Relaxed structures: TiW3Al2C2

The amount of O in TiW3Al2C2 was varied, by putting it in place of one C atom (site 1 of 3) in cells of 48 and 16 atoms. In each cell the atoms and the lattice relaxed.

TiW3Al2C2 (P-3m1), relaxed in PBEsol:
{"group": "P-3m1", "cell": {"a": 2.99, "c": 27.05}, "sites": [["Al", "2d", "1/3", "2/3", 0.125], ["Al", "2d", "1/3", "2/3", 0.6248], ["C", "1a", 0, 0, 0], ["C", "1b", 0, 0, 0.5], ["C", "2c", 0, 0, 0.2501], ["Ti", "2d", "1/3", "2/3", 0.2927], ["W", "2d", "1/3", "2/3", 0.4549], ["W", "2d", "1/3", "2/3", 0.7945], ["W", "2d", "1/3", "2/3", 0.9547]]}

O substituting for C (site 1 of 3) in TiW3Al2C2 (P-3m1), 8.33% O, relaxed in PBEsol:
{"group": "P31m", "cell": {"a": 5.179, "c": 27.048}, "sites": [["Al", "3c", 0, 0.3333, 0.6246], ["Al", "3c", 0, 0.3334, 0.1243], ["Al", "3c", 0, 0.6663, 0.3748], ["Al", "3c", 0, 0.6667, 0.875], ["C", "1a", 0, 0, 0.4998], ["C", "1a", 0, 0, 0.7499], ["C", "1a", 0, 0, 0.9998], ["C", "2b", "1/3", "2/3", 0.2496], ["C", "2b", "1/3", "2/3", 0.4998], ["C", "2b", "1/3", "2/3", 0.7499], ["C", "2b", "1/3", "2/3", 0.9998], ["O", "1a", 0, 0, 0.2457], ["Ti", "3c", 0, 0.3333, 0.7924], ["Ti", "3c", 0, 0.664, 0.2065], ["W", "3c", 0, 0.3329, 0.4546], ["W", "3c", 0, 0.3333, 0.9548], ["W", "3c", 0, 0.3415, 0.2947], ["W", "3c", 0, 0.6666, 0.5448], ["W", "3c", 0, 0.6667, 0.7053], ["W", "3c", 0, 0.6667, 0.0449]]}

O substituting for C (site 1 of 3) in TiW3Al2C2 (P-3m1), 25% O, relaxed in PBEsol:
16
Lattice="1.4586 -2.5263 0 -2.9171 0 0 0 0 -28.0603" pbc="T T T"
C -1.459 -0.842 -27.986
W 0 -1.684 -26.679
Al 0 0 -24.491
Ti 0 -1.684 -22.238
C -1.459 -0.842 -21.061
W 0 0 -19.815
Al 0 -1.684 -17.595
W 0 0 -15.404
C -1.459 -0.842 -14.106
W 0 -1.684 -12.802
Al 0 0 -10.605
W 0 -1.684 -8.386
O -1.459 -0.842 -6.953
Ti 0 0 -5.589
Al 0 -1.684 -3.419
W 0 0 -1.232
